Crystal record: Ag3BiO4 (Aem2)

This crystal was modelled from Cu3NbO4 (I-42m) by replacing Cu by Ag, then replacing Nb by Bi, then rearranging the Ag and Bi atoms into a pattern of space group Aem2.

Method
Structure relaxed by PBEsol in our DFT code. Also run on that structure: mBEEF (VASP).

Computing times, on virtual CPUs of a shared Intel Xeon server
Method | k-points | One run
PBEsol (our DFT code) | 6×6×5 | 3 min on 1 CPU
r2SCAN (VASP) | 6×6×5 | not given
mBEEF (VASP) | 6×6×5 | not given
HISS+SOC (our DFT code) | 6×6×5 | 15 min on 16 CPUs
HSE06 (our DFT code) | 6×6×5 | 4.1 min on 8 CPUs
One run is the wall time to compute the 16-atom cell from scratch, at fixed geometry with those k-points, plus any analysis of its bands, orbitals and charges, which differs between methods.

An atom moved by 1.1 Å as the cell relaxed, so its bonds may not be those that it was built with. The cell's proportions changed by 71% as it relaxed. mBEEF is a meta-GGA that was fitted to molecules, solids and adsorption together. The density of states is a broadened average over interpolated bands, and can be 20% or more from the value at the Fermi level itself.

Structure
data_Ag3BiO4
_symmetry_space_group_name_H-M 'Aem2'
_symmetry_Int_Tables_number 39
_cell_length_a 6.961
_cell_length_b 8.853
_cell_length_c 7.418
_cell_angle_alpha 90
_cell_angle_beta 90
_cell_angle_gamma 90
loop_
_atom_site_label
_atom_site_fract_x
_atom_site_fract_y
_atom_site_fract_z
O1 0.2334 0.0165 0.2868
O2 0.464 0.25 0.4867
O3 0.0203 0.25 0.6707
Ag1 0.7077 0.25 0.3158
Ag2 0.5 0 0.0657
Bi1 0 0 0.0806
Ag3 0.2421 0.25 0.307

Stability
The machine-learned potential MACE-MPA-0 relaxes the crystal into a higher symmetry, or very nearly so.

Properties
Property | Method and value
Formation energy (eV/atom) | PBEsol gives −0.379
Volume per atom (Å³) | PBEsol gives 14.29
Density of states within 0.4 eV of E_F (states/eV per atom) | PBEsol gives 0.38, mBEEF gives 0.33

It has no band gap in PBEsol, and the states at the Fermi level are mainly O p and Ag d. In VASP, PBEsol gives a formation energy of −0.420 eV/atom.